Relaxed structures: ScS

The amount of Zn in ScS was varied, by putting it in place of one Sc atom in cells of 54, 32 and 16 atoms. In each cell the atoms and the lattice relaxed.

ScS (Fm-3m), relaxed in PBEsol+D3(BJ) (our DFT code):
{"group": "Fm-3m", "cell": {"a": 5.084}, "sites": [["S", "4b", 0, 0, 0.5], ["Sc", "4a", 0, 0, 0]]}

Zn substituting for Sc in ScS (Fm-3m), 12.5% Zn, relaxed in r2SCAN (our DFT code):
{"group": "Fm-3m", "cell": {"a": 10.43}, "sites": [["S", "8c", 0.25, 0.25, 0.25], ["S", "24e", 0, 0, 0.2459], ["Sc", "4b", 0, 0, 0.5], ["Sc", "24d", 0, 0.25, 0.25], ["Zn", "4a", 0, 0, 0]]}

Zn substituting for Sc in ScS (Fm-3m), 12.5% Zn, relaxed in PBEsol (GPAW):
{"group": "Fm-3m", "cell": {"a": 10.304}, "sites": [["S", "8c", 0.25, 0.25, 0.25], ["S", "24e", 0, 0, 0.2452], ["Sc", "4b", 0, 0, 0.5], ["Sc", "24d", 0, 0.25, 0.25], ["Zn", "4a", 0, 0, 0]]}

Zn substituting for Sc in ScS (Fm-3m), 12.5% Zn, relaxed in PBEsol+D3(BJ) (our DFT code):
{"group": "Fm-3m", "cell": {"a": 10.177}, "sites": [["S", "8c", 0.25, 0.25, 0.25], ["S", "24e", 0, 0, 0.2446], ["Sc", "4b", 0, 0, 0.5], ["Sc", "24d", 0, 0.25, 0.25], ["Zn", "4a", 0, 0, 0]]}

Zn substituting for Sc in ScS (Fm-3m), 12.5% Zn, relaxed in vdW-DF2 (VASP):
{"group": "Fm-3m", "cell": {"a": 10.781}, "sites": [["S", "8c", 0.25, 0.25, 0.25], ["S", "24e", 0, 0, 0.2551], ["Sc", "4b", 0, 0, 0.5], ["Sc", "24d", 0, 0.25, 0.25], ["Zn", "4a", 0, 0, 0]]}

Zn substituting for Sc in ScS (Fm-3m), 12.5% Zn, relaxed in HSE06 (our DFT code):
{"group": "Fm-3m", "cell": {"a": 10.385}, "sites": [["S", "8c", 0.25, 0.25, 0.25], ["S", "24e", 0, 0, 0.2455], ["Sc", "4b", 0, 0, 0.5], ["Sc", "24d", 0, 0.25, 0.25], ["Zn", "4a", 0, 0, 0]]}

Zn substituting for Sc in ScS (Fm-3m), 12.5% Zn, relaxed in HISS (our DFT code):
{"group": "Fm-3m", "cell": {"a": 10.367}, "sites": [["S", "8c", 0.25, 0.25, 0.25], ["S", "24e", 0, 0, 0.2454], ["Sc", "4b", 0, 0, 0.5], ["Sc", "24d", 0, 0.25, 0.25], ["Zn", "4a", 0, 0, 0]]}

Zn substituting for Sc in ScS (Fm-3m), 12.5% Zn, relaxed in LDA (CP2K):
{"group": "Fm-3m", "cell": {"a": 10.2}, "sites": [["S", "8c", 0.25, 0.25, 0.25], ["S", "24e", 0, 0, 0.2453], ["Sc", "4b", 0, 0, 0.5], ["Sc", "24d", 0, 0.25, 0.25], ["Zn", "4a", 0, 0, 0]]}
